Relaxed structures: MgMn4S6

In MgMn4S6, every Mn atom was replaced by Cr, Fe, Co or Ni. Each began in the structure of MgMn4S6, and the atoms and the lattice relaxed within its symmetry.

MgMn4S6 (R-3), spin-polarized, relaxed in PBEsol (VASP):
{"group": "R-3", "cell": {"a": 5.863, "c": 16.88}, "sites": [["Mg", "3b", 0, 0, 0.5], ["Mn", "6c", 0, 0, 0.1622], ["Mn", "6c", 0, 0, 0.333], ["S", "18f", 0.0051, 0.3486, 0.4152]]}
